Computed properties of Ba2Mo2PO5 (P4/mmm)

Ba2Mo2PO5 was derived from Sr2Mo2NO5 (P4/mmm) by replacing Sr by Ba, then replacing N by P.

We optimised the atoms and lattice with plane-wave r2SCAN in our DFT code, keeping the symmetry. For comparison we relaxed it with the hybrid HSE06 (our DFT code), PBEsol (our DFT code) and the machine-learned potential MACE-MPA-0.

Computing times, on virtual CPUs of a shared AMD EPYC server
Method | k-points | One run
r2SCAN (our DFT code) | 9×9×4 | 63 s on 1 CPU
r2SCAN (VASP) | 9×9×4 | not given
PBEsol (our DFT code) | 9×9×4 | 38 s on 1 CPU
MS-PBEl (VASP) | 9×9×4 | not given
r2SCAN (our DFT code, second run) | 9×9×4 | 34 s on 1 CPU
HSE06 (our DFT code) | 9×9×4 | 62 s on 6 CPUs
HSE12s (our DFT code) | 9×9×4 | 52 s on 6 CPUs
MACE-MPA-0 | n/a | under 1 s on 1 CPU
PBEsol+DMFT (w2dynamics) | 8×8×4 | not given
One run is the wall time to compute the 10-atom cell from scratch, at fixed geometry with those k-points, plus any analysis of its bands, orbitals and charges, which differs between methods. DMFT's k-points and times are for primitive cells, which can have fewer atoms, and one run covers its bands and all the iterations of its loop.

A machine-learned potential finds that this structure, once disturbed, distorts and gains at least 55 meV per atom. The formation energy's elemental references include orthorhombic P. HSE06 tends to make a metal's bands too wide and its moments too large, so a GGA is often nearer to measurement. The density of states is a broadened average over interpolated bands, and can be 20% or more from the value at the Fermi level itself.

Formation energy (eV/atom): r2SCAN gives −2.129, HSE06 gives −1.882, PBEsol gives −2.039
Volume per atom (Å³): r2SCAN gives 14.65, HSE06 gives 14.39, PBEsol gives 14.35, MACE-MPA-0 gives 15.93
Bulk modulus (GPa): HSE06 gives 174, PBEsol gives 169
Density of states at E_F (states/eV per atom): r2SCAN gives 0.26, HSE06 gives 0.20, PBEsol gives 0.25
Shear modulus (GPa): HSE06 gives 93, PBEsol gives 88
Debye temperature from elasticity (K): HSE06 gives 509, PBEsol gives 496
Highest phonon at Γ (cm⁻¹): HSE06 gives 491, PBEsol gives 502, MACE-MPA-0 gives 378

It has no band gap in r2SCAN, and the states at the Fermi level are mainly Mo d and O p. It has none in HSE06 or HSE12s either. Dynamical mean-field theory (PBEsol+DMFT in w2dynamics; U = 3.7 eV and J = 0.53 eV on Mo d; a static U of 8 eV on O p and 2 eV on P p) describes the paramagnet at 600 K. Such results depend on U and J, and some true Mott insulators stay metals. The paramagnet is a Fermi liquid. It has a mass enhancement of 1.3 and no large unscreened d moment.

At 0 K, PBEsol finds it unstable, with imaginary vibration at the zone centre (down to 44i cm⁻¹).

The crystal is tetragonal, P4/mmm (No. 123), with a = 4.093 Å, c = 8.746 Å. Its sites are P 1d (1/2, 1/2, 1/2); O 1c (1/2, 1/2, 0), 4i (0, 1/2, 0.227); Ba 1a (0, 0, 0), 1b (0, 0, 1/2); Mo 2h (1/2, 1/2, 0.236).